Computed properties of Ag2ScInBr6 (R3)

This crystal was modelled from K2ScInBr6 (R3) by replacing K by Ag.

The geometry is from r2SCAN (our DFT code, 500 eV cutoff) under symmetry constraints. Single-point runs followed with the hybrid HSE06 (VASP) and the hybrid HSEsol+SOC (our DFT code). Values from PBEsol (our DFT code) follow a separate relaxation.

Computing times, on virtual CPUs of a shared AMD EPYC server
Method | k-points | One run
r2SCAN (our DFT code) | 4×4×4 | 57 s on 1 CPU
PBEsol (our DFT code) | 4×4×4 | 25 s on 1 CPU
r2SCAN (our DFT code, second run) | 4×4×4 | 58 s on 2 CPUs
HSE06 (VASP) | 2×2×2 | not given
HSEsol+SOC (our DFT code) | 2×2×2 | 1.9 min on 2 CPUs
One run is the wall time to compute the 10-atom cell from scratch, at fixed geometry with those k-points, plus any analysis of its bands, orbitals and charges, which differs between methods.

The formation energy's elemental references include the Br2 molecule. HSEsol is HSE06's screened hybrid on PBEsol in place of PBE.

The crystal is trigonal (R3). Its primitive cell in POSCAR format:
Ag2ScInBr6
1.0
3.5992 2.078 6.6752
-3.5992 2.078 6.6752
0 -4.156 6.6752
Ag Sc Br In
2 1 6 1
Direct
0.9665 0.9665 0.9665
0.4932 0.4932 0.4932
0.3082 0.3082 0.3082
0.9182 0.2482 0.5374
0.2482 0.5374 0.9182
0.5374 0.9182 0.2482
0.3342 0.1258 0.7071
0.1258 0.7071 0.3342
0.7071 0.3342 0.1258
0.7895 0.7895 0.7895

Sc has 6 Br at 2.67 Å.

At 0 K, r2SCAN finds no imaginary vibration at the zone centre.

Band gap (eV): r2SCAN gives 2.31, HSE06 gives 3.19, PBEsol gives 1.85, HSEsol+SOC gives 3.09
Formation energy (eV/atom): r2SCAN gives −1.199, PBEsol gives −1.025
Volume per atom (Å³): r2SCAN gives 29.95, PBEsol gives 28.38
Mean static permittivity: r2SCAN gives 14.0, PBEsol gives 14.8
Bulk modulus (GPa): PBEsol gives 30
Harmonic-mean electron mass (m_e): r2SCAN gives 1.390
Harmonic-mean hole mass (m_e): r2SCAN gives 1.43, PBEsol gives 1.09
Long-wavelength refractive index: r2SCAN gives 2.17, PBEsol gives 2.37
Shear modulus (GPa): PBEsol gives 6

In r2SCAN the gap is indirect; the valence edge is mainly Br p and Ag d; the conduction edge is mainly Sc d.